Relaxed structures: LiCdI3

A uniaxial stress strained LiCdI3 along [100]. Positive strain is tensile. Indices refer to the conventional cell of the ordered crystal (C2/m). The atoms and the rest of the lattice relaxed, so that the only stress is the imposed one.

LiCdI3 (C2/m), relaxed in rev-vdW-DF2 (Quantum ESPRESSO):
{"group": "C2/m", "cell": {"a": 14.533, "b": 4.329, "c": 11.839, "beta": 94.06}, "sites": [["Cd", "4i", 0.0701, 0.5, 0.7944], ["I", "4i", 0.1225, 0.5, 0.2414], ["I", "4i", 0.1356, 0, 0.9294], ["I", "4i", 0.1446, 0.5, 0.5781], ["Li", "4i", 0.1588, 0, 0.3966]]}

LiCdI3 (C2/m), -1.6% uniaxial strain along [100], relaxed in HSE06+D3 (VASP):
{"group": "C2/m", "cell": {"a": 14.43, "b": 4.332, "c": 12.069, "beta": 93.99}, "sites": [["Cd", "4i", 0.0728, 0.5, 0.7887], ["I", "4i", 0.1197, 0.5, 0.2494], ["I", "4i", 0.1346, 0, 0.9207], ["I", "4i", 0.1465, 0.5, 0.5779], ["Li", "4i", 0.1572, 0, 0.3978]]}

LiCdI3 (C2/m), -1.6% uniaxial strain along [100], relaxed in rev-vdW-DF2 (Quantum ESPRESSO):
{"group": "C2/m", "cell": {"a": 14.3, "b": 4.333, "c": 11.896, "beta": 94.09}, "sites": [["Cd", "4i", 0.0713, 0.5, 0.7949], ["I", "4i", 0.1242, 0.5, 0.2427], ["I", "4i", 0.1357, 0, 0.9303], ["I", "4i", 0.1433, 0.5, 0.5778], ["Li", "4i", 0.1578, 0, 0.3973]]}

LiCdI3 (C2/m), -1.6% uniaxial strain along [100], relaxed in r2SCAN+D3(BJ) (VASP):
{"group": "C2/m", "cell": {"a": 14.26, "b": 4.304, "c": 11.904, "beta": 93.99}, "sites": [["Cd", "4i", 0.0717, 0.5, 0.7947], ["I", "4i", 0.1228, 0.5, 0.2457], ["I", "4i", 0.1354, 0, 0.9292], ["I", "4i", 0.1445, 0.5, 0.5793], ["Li", "4i", 0.1568, 0, 0.4004]]}

LiCdI3 (C2/m), -0.8% uniaxial strain along [100], relaxed in HSE06+D3 (VASP):
{"group": "C2/m", "cell": {"a": 14.548, "b": 4.33, "c": 12.031, "beta": 93.97}, "sites": [["Cd", "4i", 0.0717, 0.5, 0.7884], ["I", "4i", 0.1195, 0.5, 0.2481], ["I", "4i", 0.1343, 0, 0.9202], ["I", "4i", 0.1465, 0.5, 0.5776], ["Li", "4i", 0.1591, 0, 0.3967]]}

LiCdI3 (C2/m), -0.8% uniaxial strain along [100], relaxed in rev-vdW-DF2 (Quantum ESPRESSO):
{"group": "C2/m", "cell": {"a": 14.417, "b": 4.331, "c": 11.866, "beta": 94.08}, "sites": [["Cd", "4i", 0.0707, 0.5, 0.7947], ["I", "4i", 0.1234, 0.5, 0.242], ["I", "4i", 0.1356, 0, 0.9299], ["I", "4i", 0.1439, 0.5, 0.5779], ["Li", "4i", 0.1583, 0, 0.3969]]}

LiCdI3 (C2/m), -0.8% uniaxial strain along [100], relaxed in r2SCAN+D3(BJ) (VASP):
{"group": "C2/m", "cell": {"a": 14.376, "b": 4.307, "c": 11.855, "beta": 94.02}, "sites": [["Cd", "4i", 0.0714, 0.5, 0.7943], ["I", "4i", 0.1219, 0.5, 0.2441], ["I", "4i", 0.1354, 0, 0.9287], ["I", "4i", 0.1451, 0.5, 0.5791], ["Li", "4i", 0.1577, 0, 0.3982]]}

LiCdI3 (C2/m), +0.8% uniaxial strain along [100], relaxed in HSE06+D3 (VASP):
{"group": "C2/m", "cell": {"a": 14.782, "b": 4.328, "c": 11.965, "beta": 93.94}, "sites": [["Cd", "4i", 0.0715, 0.5, 0.7884], ["I", "4i", 0.1168, 0.5, 0.2473], ["I", "4i", 0.1343, 0, 0.9204], ["I", "4i", 0.1487, 0.5, 0.5786], ["Li", "4i", 0.1586, 0, 0.3964]]}

LiCdI3 (C2/m), +0.8% uniaxial strain along [100], relaxed in rev-vdW-DF2 (Quantum ESPRESSO):
{"group": "C2/m", "cell": {"a": 14.649, "b": 4.328, "c": 11.813, "beta": 94.04}, "sites": [["Cd", "4i", 0.0697, 0.5, 0.7942], ["I", "4i", 0.1215, 0.5, 0.2409], ["I", "4i", 0.1356, 0, 0.9289], ["I", "4i", 0.1454, 0.5, 0.5783], ["Li", "4i", 0.1591, 0, 0.3963]]}

LiCdI3 (C2/m), +0.8% uniaxial strain along [100], relaxed in r2SCAN+D3(BJ) (VASP):
{"group": "C2/m", "cell": {"a": 14.607, "b": 4.302, "c": 11.801, "beta": 93.99}, "sites": [["Cd", "4i", 0.0705, 0.5, 0.7942], ["I", "4i", 0.1199, 0.5, 0.2435], ["I", "4i", 0.1355, 0, 0.9284], ["I", "4i", 0.1468, 0.5, 0.5799], ["Li", "4i", 0.1577, 0, 0.3985]]}

LiCdI3 (C2/m), +1.6% uniaxial strain along [100], relaxed in HSE06+D3 (VASP):
{"group": "C2/m", "cell": {"a": 14.9, "b": 4.326, "c": 11.956, "beta": 93.87}, "sites": [["Cd", "4i", 0.071, 0.5, 0.7878], ["I", "4i", 0.1159, 0.5, 0.2475], ["I", "4i", 0.134, 0, 0.9196], ["I", "4i", 0.1494, 0.5, 0.5787], ["Li", "4i", 0.1595, 0, 0.3962]]}

LiCdI3 (C2/m), +1.6% uniaxial strain along [100], relaxed in rev-vdW-DF2 (Quantum ESPRESSO):
{"group": "C2/m", "cell": {"a": 14.766, "b": 4.326, "c": 11.789, "beta": 94.02}, "sites": [["Cd", "4i", 0.0693, 0.5, 0.7939], ["I", "4i", 0.1205, 0.5, 0.2405], ["I", "4i", 0.1355, 0, 0.9285], ["I", "4i", 0.1463, 0.5, 0.5786], ["Li", "4i", 0.1594, 0, 0.3961]]}

LiCdI3 (C2/m), +1.6% uniaxial strain along [100], relaxed in r2SCAN+D3(BJ) (VASP):
{"group": "C2/m", "cell": {"a": 14.723, "b": 4.295, "c": 11.788, "beta": 93.89}, "sites": [["Cd", "4i", 0.0699, 0.5, 0.7947], ["I", "4i", 0.1187, 0.5, 0.2446], ["I", "4i", 0.1354, 0, 0.9286], ["I", "4i", 0.1481, 0.5, 0.5813], ["Li", "4i", 0.1571, 0, 0.4012]]}

LiCdI3 (C2/m), +1.6% uniaxial strain along [100], other dimensions held, relaxed in HSE06+D3 (VASP):
{"group": "C2/m", "cell": {"a": 14.9, "b": 4.329, "c": 11.994, "beta": 94.01}, "sites": [["Cd", "4i", 0.0714, 0.5, 0.787], ["I", "4i", 0.1157, 0.5, 0.2475], ["I", "4i", 0.134, 0, 0.9188], ["I", "4i", 0.1493, 0.5, 0.5786], ["Li", "4i", 0.1597, 0, 0.3951]]}

LiCdI3 (C2/m), +1.6% uniaxial strain along [100], other dimensions held, relaxed in rev-vdW-DF2 (Quantum ESPRESSO):
{"group": "C2/m", "cell": {"a": 14.766, "b": 4.329, "c": 11.84, "beta": 94.12}, "sites": [["Cd", "4i", 0.0699, 0.5, 0.7931], ["I", "4i", 0.1201, 0.5, 0.2411], ["I", "4i", 0.1357, 0, 0.9276], ["I", "4i", 0.1463, 0.5, 0.5785], ["Li", "4i", 0.1593, 0, 0.396]]}

LiCdI3 (C2/m), +1.6% uniaxial strain along [100], other dimensions held, relaxed in r2SCAN+D3(BJ) (VASP):
{"group": "C2/m", "cell": {"a": 14.723, "b": 4.302, "c": 11.834, "beta": 94.06}, "sites": [["Cd", "4i", 0.0709, 0.5, 0.7919], ["I", "4i", 0.1185, 0.5, 0.2419], ["I", "4i", 0.1355, 0, 0.9262], ["I", "4i", 0.1472, 0.5, 0.5789], ["Li", "4i", 0.1596, 0, 0.3938]]}
